Relaxed structures: SrSnO3

In SrSnO3, one Sr atom in 8 was replaced by Re or Ir. All runs used one cell of 40 atoms, in which the atoms and the lattice relaxed.

Re substituting for Sr in SrSnO3 (Imma), 1 in 8, spin-polarized, relaxed in r2SCAN:
{"group": "Fmm2", "cell": {"a": 11.49, "b": 16.131, "c": 11.698}, "sites": [["O", "4a", 0, 0, 0.0867], ["O", "4a", 0, 0, 0.6055], ["O", "8b", 0.25, 0.25, 0.3367], ["O", "8c", 0, 0.2481, 0.1671], ["O", "8d", 0.2301, 0, 0.9162], ["O", "16e", 0.1156, 0.0932, 0.2589], ["O", "16e", 0.1265, 0.1495, 0.0021], ["O", "16e", 0.1285, 0.1475, 0.5044], ["O", "16e", 0.1289, 0.1086, 0.7491], ["Re", "4a", 0, 0, 0.2972], ["Sn", "8c", 0, 0.1257, 0.6238], ["Sn", "8c", 0, 0.1279, 0.1167], ["Sn", "16e", 0.2499, 0.1238, 0.3786], ["Sr", "4a", 0, 0, 0.8624], ["Sr", "8b", 0.25, 0.25, 0.123], ["Sr", "8c", 0, 0.2473, 0.3791], ["Sr", "8d", 0.2364, 0, 0.6252]]}

Re substituting for Sr in SrSnO3 (Imma), 1 in 8, spin-polarized, relaxed in PBEsol:
{"group": "Fmm2", "cell": {"a": 11.474, "b": 16.125, "c": 11.697}, "sites": [["O", "4a", 0, 0, 0.0848], ["O", "4a", 0, 0, 0.6016], ["O", "8b", 0.25, 0.25, 0.3339], ["O", "8c", 0, 0.2483, 0.1701], ["O", "8d", 0.2282, 0, 0.9195], ["O", "16e", 0.1157, 0.0919, 0.2587], ["O", "16e", 0.1264, 0.152, 0.0018], ["O", "16e", 0.1287, 0.1494, 0.5045], ["O", "16e", 0.129, 0.1063, 0.7489], ["Re", "4a", 0, 0, 0.2955], ["Sn", "8c", 0, 0.1256, 0.6237], ["Sn", "8c", 0, 0.1284, 0.1165], ["Sn", "16e", 0.25, 0.1237, 0.8788], ["Sr", "4a", 0, 0, 0.8616], ["Sr", "8b", 0.25, 0.25, 0.1223], ["Sr", "8c", 0, 0.2468, 0.3802], ["Sr", "8d", 0.2363, 0, 0.6265]]}

Ir substituting for Sr in SrSnO3 (Imma), 1 in 8, spin-polarized, relaxed in r2SCAN:
{"group": "Fmm2", "cell": {"a": 11.466, "b": 16.032, "c": 11.45}, "sites": [["Ir", "4a", 0, 0, 0.1474], ["O", "4a", 0, 0, 0.4102], ["O", "4a", 0, 0, 0.943], ["O", "8b", 0.25, 0.25, 0.1633], ["O", "8c", 0, 0.2494, 0.3357], ["O", "8d", 0.232, 0, 0.5847], ["O", "16e", 0.121, 0.0994, 0.2423], ["O", "16e", 0.1246, 0.1457, 0.4976], ["O", "16e", 0.1249, 0.1032, 0.7538], ["O", "16e", 0.1294, 0.1501, 0.9974], ["Sn", "8c", 0, 0.124, 0.8809], ["Sn", "8c", 0, 0.125, 0.373], ["Sn", "16e", 0.2491, 0.1238, 0.6233], ["Sr", "4a", 0, 0, 0.6267], ["Sr", "8b", 0.25, 0.25, 0.3785], ["Sr", "8c", 0, 0.2494, 0.1201], ["Sr", "8d", 0.2483, 0, 0.3713]]}

Ir substituting for Sr in SrSnO3 (Imma), 1 in 8, spin-polarized, relaxed in PBEsol:
{"group": "Fmm2", "cell": {"a": 11.465, "b": 16.029, "c": 11.442}, "sites": [["Ir", "4a", 0, 0, 0.1432], ["O", "4a", 0, 0, 0.4136], ["O", "4a", 0, 0, 0.954], ["O", "8b", 0.25, 0.25, 0.1664], ["O", "8c", 0, 0.2493, 0.3325], ["O", "8d", 0.228, 0, 0.5813], ["O", "16e", 0.1195, 0.0957, 0.2403], ["O", "16e", 0.1248, 0.1477, 0.497], ["O", "16e", 0.1254, 0.1008, 0.7554], ["O", "16e", 0.1294, 0.1524, 0.9978], ["Sn", "8c", 0, 0.1243, 0.8816], ["Sn", "8c", 0, 0.1248, 0.3724], ["Sn", "16e", 0.2491, 0.1235, 0.6233], ["Sr", "4a", 0, 0, 0.6281], ["Sr", "8b", 0.25, 0.25, 0.3797], ["Sr", "8c", 0, 0.2493, 0.1188], ["Sr", "8d", 0.2459, 0, 0.3701]]}
